Crystal record: HfNb7N8 (Pmmm)

The starting structure is that of NbN (Fm-3m), with 1/8 of the Nb replaced by Hf in one ordered arrangement.

Method
Structure relaxed by PBEsol in the program VASP. Relaxed separately: the machine-learned potential PET-OMAD-S.

Computing times, on virtual CPUs of a shared server
Method | k-points | One run
PBEsol (VASP) | 10×5×4 | 2.1 min on 8 CPUs
PET-OMAD-S | n/a | under 1 s on 1 CPU
One run is the wall time to compute the 16-atom cell from scratch, at fixed geometry with those k-points, plus any analysis of its bands, orbitals and charges, which differs between methods.

A machine-learned potential finds that this structure, once disturbed, distorts and gains at least 64 meV per atom. The density of states is a broadened average over interpolated bands, and can be 20% or more from the value at the Fermi level itself.

Structure
The crystal is orthorhombic (Pmmm). Its primitive cell in extended XYZ format, in Å:
16
Lattice="3.1057 0 0 0 6.2192 0 0 0 8.7765" pbc="T T T"
N 0 0 6.581
N 1.553 1.561 0
N 0 0 2.195
N 0 3.11 2.188
N 1.553 1.543 4.388
N 1.553 4.676 4.388
N 0 3.11 6.588
N 1.553 4.658 0
Nb 0 0 0
Nb 1.553 1.567 2.169
Nb 0 3.11 4.388
Nb 1.553 1.567 6.607
Nb 1.553 4.653 6.607
Nb 0 3.11 0
Nb 1.553 4.653 2.169
Hf 0 0 4.388

Properties
Formation energy (eV/atom): PBEsol gives −1.313, PET-OMAD-S gives −1.279
Volume per atom (Å³): PBEsol gives 10.59, PET-OMAD-S gives 10.60
Bulk modulus (GPa): PET-OMAD-S gives 311
Density of states within 0.4 eV of E_F (states/eV per atom): PBEsol gives 0.45

It has no band gap in PBEsol, and the states at the Fermi level are mainly Nb d.

Stability
At 0 K, PET-OMAD-S finds it unstable, with imaginary vibration at the zone centre (down to 270i cm⁻¹).